Computed properties of HfZrMo2Si2 (I4mm)

This crystal was built from HfZrNb2Si2 (I4mm) by replacing Nb by Mo.

How was it computed?
Structure relaxed by r2SCAN in our DFT code. Relaxed separately: the hybrid HSE06 (our DFT code) and PBEsol (our DFT code).

Computing times, on virtual CPUs of a shared Intel Xeon server
Method | k-points | One run
r2SCAN (our DFT code) | 9×9×9 | 1.9 min on 1 CPU
PBEsol (our DFT code) | 9×9×9 | 42 s on 1 CPU
MS0 (VASP) | 9×9×9 | not given
SCAN (VASP) | 9×9×9 | not given
HSE06 (our DFT code) | 7×7×7 | 1.7 min on 4 CPUs
PBEsol+DMFT (w2dynamics) | 10×10×10 | not given
One run is the wall time to compute the 6-atom cell from scratch, at fixed geometry with those k-points, plus any analysis of its bands, orbitals and charges, which differs between methods. DMFT's k-points and times are for primitive cells, which can have fewer atoms, and one run covers its bands and all the iterations of its loop.

HSE06 tends to make a metal's bands too wide and its moments too large, so a GGA is often nearer to measurement. The density of states is a broadened average over interpolated bands, and can be 20% or more from the value at the Fermi level itself.

Where are the atoms?
The crystal is tetragonal (I4mm). Its primitive cell in JSON:
{"lattice_angstrom": [[-3.7725, 0.0, 0.0], [0.0, 3.7725, 0.0], [1.8863, -1.8863, -7.1497]], "species": ["Si", "Si", "Zr", "Mo", "Mo", "Hf"], "fractional": [[0.4538, 0.4538, 0.9075], [0.1906, 0.1906, 0.3812], [0.6473, 0.6473, 0.2945], [0.8226, 0.3226, 0.6452], [0.3226, 0.8226, 0.6452], [0.9964, 0.9964, 0.9927]]}

What is known of its stability?
At 0 K, r2SCAN finds no imaginary vibration at the zone centre, though the machine-learned potential PET-MAD-S 1.6 finds it unstable, with imaginary vibration in a supercell of 24 atoms (down to 104i cm⁻¹).

What does the calculation predict?
Formation energy (eV/atom): r2SCAN gives −0.651, HSE06 gives −0.681, PBEsol gives −0.664
Volume per atom (Å³): r2SCAN gives 16.96, HSE06 gives 16.84, PBEsol gives 16.62
Bulk modulus (GPa): PBEsol gives 182
Density of states at E_F (states/eV per atom): r2SCAN gives 0.48, HSE06 gives 0.39, PBEsol gives 0.56
Shear modulus (GPa): PBEsol gives 45

It has no band gap in r2SCAN. It has none in HSE06 either. The machine-learned potential PET-MAD-S 1.6 disagrees on the shear modulus, giving 64 GPa. Dynamical mean-field theory (PBEsol+DMFT in w2dynamics; U = 3.2 eV and J = 0.53 eV on Mo d) describes the paramagnet at 600 K. Such results depend on U and J. The paramagnet is a Fermi liquid. It has a mass enhancement of 1.1 and no large unscreened d moment.